Hexagonal Ca6Cu6AsP3Sb2 from first principles

This crystal was derived from Ca3Ag3As2Sb (P-62m) by replacing Ag by Cu, then replacing 75% of the As by P in an ordered pattern.

Method
Structure relaxed by r2SCAN in the program VASP. Also run on that structure: the hybrid HSE06 (VASP). Relaxed separately: PBEsol (VASP) and the machine-learned potential PET-OMAD-S.

Computing times, on virtual CPUs of a shared Intel Xeon server
Method | k-points | One run
r2SCAN (VASP) | 4×4×3 | not given
r2SCAN (GPAW) | 4×4×3 | 6.2 min on 8 CPUs
PBEsol (VASP) | 4×4×3 | not given
HSE06 (VASP) | 2×2×2 | not given
PET-OMAD-S | n/a | under 1 s on 1 CPU
One run is the wall time to compute the 18-atom cell from scratch, at fixed geometry with those k-points, plus any analysis of its bands, orbitals and charges, which differs between methods.

Spin-orbit coupling is left out of the properties listed below, though the crystal holds Sb. The formation energy's elemental references include orthorhombic P.

Structure
data_Ca6Cu6AsP3Sb2
_symmetry_space_group_name_H-M 'P-6'
_symmetry_Int_Tables_number 174
_cell_length_a 6.845
_cell_length_b 6.845
_cell_length_c 8.479
_cell_angle_alpha 90
_cell_angle_beta 90
_cell_angle_gamma 120
loop_
_atom_site_label
_atom_site_fract_x
_atom_site_fract_y
_atom_site_fract_z
Ca1 0.0015 0.4415 0.2486
P1 0.3333 0.6667 0
P2 0.3333 0.6667 0.5
P3 0.6667 0.3333 0
As1 0.6667 0.3333 0.5
Cu1 0.2676 0.2667 0
Cu2 0.2456 0.2607 0.5
Sb1 0 0 0.2454

Stability
At 0 K, PET-OMAD-S finds no imaginary vibration in a supercell of 72 atoms.

Properties
Method | Band gap (eV) | Formation energy (eV/atom) | Volume per atom (Å³) | Bulk modulus (GPa)
r2SCAN | 0.00 | −0.809 | 19.11 | n/a
HSE06 | 0.27 | n/a | n/a | n/a
PBEsol | 0.00 | −0.737 | 18.45 | n/a
PET-OMAD-S | n/a | −0.743 | 18.41 | 74

It has no band gap in r2SCAN.